Hexagonal Pr10Mn3Sb3 from first principles

The starting structure is that of Ti10Ga3Sb3 (P-62m), with Ti replaced by Pr, and Ga replaced by Mn.

VASP relaxed the atoms and the lattice in PBE, with PBE PAW potentials (Mn_pv, Sb, Pr_3), a 520 eV cutoff, Gaussian smearing of 0.1 eV and 3×3×4 k-points along the computed cell's own vectors. The spins are collinear and spin–orbit coupling is left out, so no moment has an orbital part. An atom's moment is the part within a sphere round it, so the atoms' moments needn't add up to the cell's. In a test, such moments on V to Ni lay typically 0.2 to 0.4 μB from measured ordered moments. In a test, a search of spin orders like the one below ended with antiparallel spins for three in four known antiferromagnets, and with parallel ones for seven in eight ferromagnets.

Computing times, on virtual CPUs of a shared Intel Xeon server
Method | k-points | Work | Runs | Total CPU time
PBE (VASP) | 3×3×4 | 1 cell of 16 atoms, relaxed | 3 | 96 min
A total includes any relaxation, mostly from another method's geometry, and further runs for band edges, spin states, other properties or references, whose cells and meshes can differ.

The 4f electrons of Pr are frozen in the core, as in Pr³⁺, so no computed moment includes theirs. By Hund's rules the free ion has 3.2 μB, from spin and orbit together, and a crystal's field can lower that. The PBE formation energy is against the pure elements, each relaxed by the same method, and has no fitted corrections. In a test on known compounds, such values lay typically 0.05 eV per atom from measured enthalpies, and over 0.18 in one case of ten. It doesn't show whether the crystal is stable against other compounds.

The crystal is hexagonal (P-62m). Its 16-atom cell in extended XYZ format, in Å:
16
Lattice="9.224 0 0 -4.612 7.9882 0 0 0 6.6878" pbc="T T T"
Mn 1.762 3.051 3.344
Mn 5.7 0 3.344
Mn -2.85 4.937 3.344
Sb 2.786 4.826 0
Sb 3.652 0 0
Sb -1.826 3.162 0
Pr 4.612 2.663 5.014
Pr 0 5.325 5.014
Pr 0 5.325 1.674
Pr 4.612 2.663 1.674
Pr 3.448 5.972 3.344
Pr 2.328 0 3.344
Pr -1.164 2.016 3.344
Pr 1.142 1.978 0
Pr 6.939 0 0
Pr -3.47 6.01 0

Spin moments in μB, without the 4f electrons of Pr, in the same order of atoms:
PBE: 3.66 3.66 3.66 0.02 0.02 0.02 −0.20 −0.20 −0.20 −0.20 −0.20 −0.20 −0.20 −0.11 −0.11 −0.11

Net spin moment of the 16-atom cell, without the 4f electrons of Pr: PBE gives 8.16 μB
Formation energy: PBE gives −0.266 eV/atom
Volume: PBE gives 30.80 Å³ per atom

In PBE the state given has parallel spins, and no gap or one of under 0.1 eV. Its spins started with sizes of 4 μB on Mn. The crystal was first relaxed from a start with parallel spins, and one other pattern of signs was then tried at that geometry. The first state is the one given. The other had antiparallel spins that don't cancel, with a net moment of 2.78 μB for this cell, and lay 21 meV per atom of Mn above it. An order that wasn't tried may lie lower. The relaxation kept the symmetry of the atoms and their starting spins. Any distortions of under 0.02 Å were then averaged out.